Relaxed structures: Cd2Zn3SSe4

In Cd2Zn3SSe4, every Zn atom was replaced by Mg, Mn or Hg. Each began in the structure of Cd2Zn3SSe4, and the atoms and the lattice relaxed within its symmetry.

Cd2Mg3SSe4 (R3m), relaxed in PBEsol:
{"group": "R3m", "cell": {"a": 4.206, "c": 51.308}, "sites": [["Cd", "3a", 0, 0, 0.4007], ["Cd", "3a", 0, 0, 0.5977], ["Mg", "3a", 0, 0, 0.2015], ["Mg", "3a", 0, 0, 0.8015], ["Mg", "3a", 0, 0, 0.9985], ["S", "3a", 0, 0, 0.2491], ["Se", "3a", 0, 0, 0.0486], ["Se", "3a", 0, 0, 0.4519], ["Se", "3a", 0, 0, 0.649], ["Se", "3a", 0, 0, 0.8516]]}

Cd2Mn3SSe4 (R3m), spin-polarized, not the ground state, relaxed in PBEsol:
{"group": "R3m", "cell": {"a": 4.163, "c": 50.528}, "sites": [["Cd", "3a", 0, 0, 0.4024], ["Cd", "3a", 0, 0, 0.599], ["Mn", "3a", 0, 0, 0.0016], ["Mn", "3a", 0, 0, 0.1982], ["Mn", "3a", 0, 0, 0.7988], ["S", "3a", 0, 0, 0.752], ["Se", "3a", 0, 0, 0.1483], ["Se", "3a", 0, 0, 0.3503], ["Se", "3a", 0, 0, 0.547], ["Se", "3a", 0, 0, 0.9524]]}

Cd2Hg3SSe4 (R3m), relaxed in PBEsol:
{"group": "R3m", "cell": {"a": 4.288, "c": 52.459}, "sites": [["Cd", "3a", 0, 0, 0.4022], ["Cd", "3a", 0, 0, 0.6003], ["Hg", "3a", 0, 0, 0.0009], ["Hg", "3a", 0, 0, 0.1991], ["Hg", "3a", 0, 0, 0.7976], ["S", "3a", 0, 0, 0.749], ["Se", "3a", 0, 0, 0.1487], ["Se", "3a", 0, 0, 0.3518], ["Se", "3a", 0, 0, 0.55], ["Se", "3a", 0, 0, 0.9504]]}

Cd2Mn3SSe4 (R3m), held on the lattice of Cd2Zn3SSe4, spin-polarized, relaxed in r2SCAN:
{"group": "R3m", "cell": {"a": 4.092, "c": 50.496}, "sites": [["Cd", "3a", 0, 0, 0.4021], ["Cd", "3a", 0, 0, 0.5987], ["Mn", "3a", 0, 0, 0.0014], ["Mn", "3a", 0, 0, 0.198], ["Mn", "3a", 0, 0, 0.7986], ["S", "3a", 0, 0, 0.7519], ["Se", "3a", 0, 0, 0.1485], ["Se", "3a", 0, 0, 0.3507], ["Se", "3a", 0, 0, 0.5476], ["Se", "3a", 0, 0, 0.9524]]}

Cd2Mn3SSe4 (R3m), held on the lattice of Cd2Zn3SSe4, spin-polarized, relaxed in PBEsol:
{"group": "R3m", "cell": {"a": 4.065, "c": 50.112}, "sites": [["Cd", "3a", 0, 0, 0.4023], ["Cd", "3a", 0, 0, 0.5984], ["Mn", "3a", 0, 0, 0.0014], ["Mn", "3a", 0, 0, 0.1979], ["Mn", "3a", 0, 0, 0.7989], ["S", "3a", 0, 0, 0.7524], ["Se", "3a", 0, 0, 0.1485], ["Se", "3a", 0, 0, 0.3505], ["Se", "3a", 0, 0, 0.5469], ["Se", "3a", 0, 0, 0.9527]]}
